Relaxed structures: PtB

In PtB, every Pt atom was replaced by Pd, Ag or Au. Each began in the structure of PtB, and the atoms and the lattice relaxed within its symmetry.

PtB (I4/mmm), relaxed in BEEF-vdW (VASP):
{"group": "I4/mmm", "cell": {"a": 3.856, "c": 7.533}, "sites": [["B", "4e", 0, 0, 0.113], ["Pt", "4d", 0, 0.5, 0.25]]}

PtB (I4/mmm), relaxed in BLYP (Quantum ESPRESSO):
{"group": "I4/mmm", "cell": {"a": 3.892, "c": 7.628}, "sites": [["B", "4e", 0, 0, 0.1124], ["Pt", "4d", 0, 0.5, 0.25]]}

PtB (I4/mmm), relaxed in TPSS (VASP):
{"group": "I4/mmm", "cell": {"a": 3.822, "c": 7.54}, "sites": [["B", "4e", 0, 0, 0.1127], ["Pt", "4d", 0, 0.5, 0.25]]}

PtB (I4/mmm), relaxed in HSE06 (our DFT code):
{"group": "I4/mmm", "cell": {"a": 3.811, "c": 7.461}, "sites": [["B", "4e", 0, 0, 0.1147], ["Pt", "4d", 0, 0.5, 0.25]]}

PtB (I4/mmm), relaxed in rev-vdW-DF2 (CP2K):
{"group": "I4/mmm", "cell": {"a": 3.832, "c": 7.546}, "sites": [["B", "4e", 0, 0, 0.112], ["Pt", "4d", 0, 0.5, 0.25]]}

PdB (I4/mmm), relaxed in r2SCAN (our DFT code):
{"group": "I4/mmm", "cell": {"a": 3.815, "c": 7.373}, "sites": [["B", "4e", 0, 0, 0.1141], ["Pd", "4d", 0, 0.5, 0.25]]}

PdB (I4/mmm), relaxed in PBEsol (our DFT code):
{"group": "I4/mmm", "cell": {"a": 3.784, "c": 7.391}, "sites": [["B", "4e", 0, 0, 0.1139], ["Pd", "4d", 0, 0.5, 0.25]]}

PdB (I4/mmm), relaxed in BLYP (Quantum ESPRESSO):
{"group": "I4/mmm", "cell": {"a": 3.901, "c": 7.482}, "sites": [["B", "4e", 0, 0, 0.1127], ["Pd", "4d", 0, 0.5, 0.25]]}

PdB (I4/mmm), relaxed in TPSS (VASP):
{"group": "I4/mmm", "cell": {"a": 3.817, "c": 7.417}, "sites": [["B", "4e", 0, 0, 0.113], ["Pd", "4d", 0, 0.5, 0.25]]}

PdB (I4/mmm), relaxed in HSE06 (our DFT code):
{"group": "I4/mmm", "cell": {"a": 3.814, "c": 7.305}, "sites": [["B", "4e", 0, 0, 0.1156], ["Pd", "4d", 0, 0.5, 0.25]]}

PdB (I4/mmm), relaxed in rev-vdW-DF2 (CP2K):
{"group": "I4/mmm", "cell": {"a": 3.833, "c": 7.401}, "sites": [["B", "4e", 0, 0, 0.1127], ["Pd", "4d", 0, 0.5, 0.25]]}

AgB (I4/mmm), relaxed in r2SCAN (our DFT code):
{"group": "I4/mmm", "cell": {"a": 4.221, "c": 6.414}, "sites": [["Ag", "4d", 0, 0.5, 0.25], ["B", "4e", 0, 0, 0.1256]]}

AgB (I4/mmm), relaxed in PBEsol (our DFT code):
{"group": "I4/mmm", "cell": {"a": 4.18, "c": 6.371}, "sites": [["Ag", "4d", 0, 0.5, 0.25], ["B", "4e", 0, 0, 0.1269]]}

AgB (I4/mmm), relaxed in BLYP (Quantum ESPRESSO):
{"group": "I4/mmm", "cell": {"a": 4.309, "c": 6.673}, "sites": [["Ag", "4d", 0, 0.5, 0.25], ["B", "4e", 0, 0, 0.1208]]}

AgB (I4/mmm), relaxed in TPSS (VASP):
{"group": "I4/mmm", "cell": {"a": 4.236, "c": 6.355}, "sites": [["Ag", "4d", 0, 0.5, 0.25], ["B", "4e", 0, 0, 0.1266]]}

AgB (I4/mmm), relaxed in HSE06 (our DFT code):
{"group": "I4/mmm", "cell": {"a": 4.23, "c": 6.389}, "sites": [["Ag", "4d", 0, 0.5, 0.25], ["B", "4e", 0, 0, 0.1259]]}

AgB (I4/mmm), relaxed in rev-vdW-DF2 (CP2K):
{"group": "I4/mmm", "cell": {"a": 4.261, "c": 6.332}, "sites": [["Ag", "4d", 0, 0.5, 0.25], ["B", "4e", 0, 0, 0.1268]]}

AuB (I4/mmm), relaxed in r2SCAN (our DFT code):
{"group": "I4/mmm", "cell": {"a": 4.184, "c": 6.588}, "sites": [["Au", "4d", 0, 0.5, 0.25], ["B", "4e", 0, 0, 0.1269]]}

AuB (I4/mmm), relaxed in PBEsol (our DFT code):
{"group": "I4/mmm", "cell": {"a": 4.159, "c": 6.54}, "sites": [["Au", "4d", 0, 0.5, 0.25], ["B", "4e", 0, 0, 0.1277]]}

AuB (I4/mmm), relaxed in BEEF-vdW (VASP):
{"group": "I4/mmm", "cell": {"a": 4.24, "c": 6.61}, "sites": [["Au", "4d", 0, 0.5, 0.25], ["B", "4e", 0, 0, 0.1262]]}

AuB (I4/mmm), relaxed in BLYP (Quantum ESPRESSO):
{"group": "I4/mmm", "cell": {"a": 4.274, "c": 6.779}, "sites": [["Au", "4d", 0, 0.5, 0.25], ["B", "4e", 0, 0, 0.1236]]}

AuB (I4/mmm), relaxed in TPSS (VASP):
{"group": "I4/mmm", "cell": {"a": 4.201, "c": 6.54}, "sites": [["Au", "4d", 0, 0.5, 0.25], ["B", "4e", 0, 0, 0.127]]}

AuB (I4/mmm), relaxed in HSE06 (our DFT code):
{"group": "I4/mmm", "cell": {"a": 4.183, "c": 6.547}, "sites": [["Au", "4d", 0, 0.5, 0.25], ["B", "4e", 0, 0, 0.1274]]}

AuB (I4/mmm), relaxed in rev-vdW-DF2 (CP2K):
{"group": "I4/mmm", "cell": {"a": 4.207, "c": 6.519}, "sites": [["Au", "4d", 0, 0.5, 0.25], ["B", "4e", 0, 0, 0.1273]]}

AuB (I4/mmm), held on the lattice of PtB, relaxed in r2SCAN (our DFT code):
{"group": "I4/mmm", "cell": {"a": 3.817, "c": 7.508}, "sites": [["Au", "4d", 0, 0.5, 0.25], ["B", "4e", 0, 0, 0.1073]]}

AuB (I4/mmm), held on the lattice of PtB, relaxed in PBEsol (our DFT code):
{"group": "I4/mmm", "cell": {"a": 3.796, "c": 7.52}, "sites": [["Au", "4d", 0, 0.5, 0.25], ["B", "4e", 0, 0, 0.1074]]}

AuB (I4/mmm), held on the lattice of PtB, relaxed in BLYP (Quantum ESPRESSO):
{"group": "I4/mmm", "cell": {"a": 3.892, "c": 7.627}, "sites": [["Au", "4d", 0, 0.5, 0.25], ["B", "4e", 0, 0, 0.1059]]}

AuB (I4/mmm), held on the lattice of PtB, relaxed in TPSS (VASP):
{"group": "I4/mmm", "cell": {"a": 3.822, "c": 7.54}, "sites": [["Au", "4d", 0, 0.5, 0.25], ["B", "4e", 0, 0, 0.1064]]}

AuB (I4/mmm), held on the lattice of PtB, relaxed in HSE06 (our DFT code):
{"group": "I4/mmm", "cell": {"a": 3.811, "c": 7.461}, "sites": [["Au", "4d", 0, 0.5, 0.25], ["B", "4e", 0, 0, 0.1079]]}

AuB (I4/mmm), held on the lattice of PtB, relaxed in rev-vdW-DF2 (CP2K):
{"group": "I4/mmm", "cell": {"a": 3.832, "c": 7.545}, "sites": [["Au", "4d", 0, 0.5, 0.25], ["B", "4e", 0, 0, 0.1065]]}
